Relaxed structures: Cr2B

The amount of O in Cr2B was varied, by putting it in place of one B atom in cells of 24 and 12 atoms. In each cell the atoms and the lattice relaxed.

O substituting for B in Cr2B (I4/mcm), 12.5% O, relaxed in r2SCAN (our DFT code):
{"group": "I422", "cell": {"a": 7.174, "c": 8.611}, "sites": [["B", "2b", 0, 0, 0.5], ["B", "4c", 0, 0.5, 0], ["B", "4d", 0, 0.5, 0.25], ["B", "4e", 0, 0, 0.2807], ["Cr", "16k", 0.0798, 0.2446, 0.8721], ["Cr", "16k", 0.0854, 0.2535, 0.3773], ["O", "2a", 0, 0, 0]]}

O substituting for B in Cr2B (I4/mcm), 12.5% O, relaxed in PBEsol (our DFT code):
{"group": "I422", "cell": {"a": 7.149, "c": 8.56}, "sites": [["B", "2b", 0, 0, 0.5], ["B", "4c", 0, 0.5, 0], ["B", "4d", 0, 0.5, 0.25], ["B", "4e", 0, 0, 0.2795], ["Cr", "16k", 0.0803, 0.245, 0.8721], ["Cr", "16k", 0.0866, 0.2534, 0.3773], ["O", "2a", 0, 0, 0]]}

O substituting for B in Cr2B (I4/mcm), 12.5% O, relaxed in r2SCAN+rVV10 (our DFT code):
{"group": "I422", "cell": {"a": 7.16, "c": 8.595}, "sites": [["B", "2b", 0, 0, 0.5], ["B", "4c", 0, 0.5, 0], ["B", "4d", 0, 0.5, 0.25], ["B", "4e", 0, 0, 0.2804], ["Cr", "16k", 0.0799, 0.2445, 0.8722], ["Cr", "16k", 0.0857, 0.2535, 0.3773], ["O", "2a", 0, 0, 0]]}

O substituting for B in Cr2B (I4/mcm), 12.5% O, relaxed in HSE06 (our DFT code):
{"group": "I422", "cell": {"a": 7.101, "c": 8.622}, "sites": [["B", "2b", 0, 0, 0.5], ["B", "4c", 0, 0.5, 0], ["B", "4d", 0, 0.5, 0.25], ["B", "4e", 0, 0, 0.2796], ["Cr", "16k", 0.0794, 0.2425, 0.8721], ["Cr", "16k", 0.0834, 0.2538, 0.3779], ["O", "2a", 0, 0, 0]]}

O substituting for B in Cr2B (I4/mcm), 25% O, relaxed in r2SCAN (our DFT code):
{"group": "P422", "cell": {"a": 4.978, "c": 4.478}, "sites": [["B", "1b", 0, 0, 0.5], ["B", "1c", 0.5, 0.5, 0], ["B", "1d", 0.5, 0.5, 0.5], ["Cr", "8p", 0.1653, 0.3277, 0.2491], ["O", "1a", 0, 0, 0]]}

O substituting for B in Cr2B (I4/mcm), 25% O, relaxed in PBEsol (our DFT code):
{"group": "P422", "cell": {"a": 4.97, "c": 4.433}, "sites": [["B", "1b", 0, 0, 0.5], ["B", "1c", 0.5, 0.5, 0], ["B", "1d", 0.5, 0.5, 0.5], ["Cr", "8p", 0.1654, 0.3288, 0.2497], ["O", "1a", 0, 0, 0]]}

O substituting for B in Cr2B (I4/mcm), 25% O, relaxed in WC (GPAW):
{"group": "P422", "cell": {"a": 4.985, "c": 4.446}, "sites": [["B", "1b", 0, 0, 0.5], ["B", "1c", 0.5, 0.5, 0], ["B", "1d", 0.5, 0.5, 0.5], ["Cr", "8p", 0.1658, 0.3293, 0.2501], ["O", "1a", 0, 0, 0]]}

O substituting for B in Cr2B (I4/mcm), 25% O, relaxed in r2SCAN+rVV10 (our DFT code):
{"group": "P422", "cell": {"a": 4.97, "c": 4.465}, "sites": [["B", "1b", 0, 0, 0.5], ["B", "1c", 0.5, 0.5, 0], ["B", "1d", 0.5, 0.5, 0.5], ["Cr", "8p", 0.165, 0.3279, 0.249], ["O", "1a", 0, 0, 0]]}

O substituting for B in Cr2B (I4/mcm), 25% O, relaxed in HSE06 (our DFT code):
{"group": "P422", "cell": {"a": 4.921, "c": 4.499}, "sites": [["B", "1b", 0, 0, 0.5], ["B", "1c", 0.5, 0.5, 0], ["B", "1d", 0.5, 0.5, 0.5], ["Cr", "8p", 0.1639, 0.3262, 0.2469], ["O", "1a", 0, 0, 0]]}
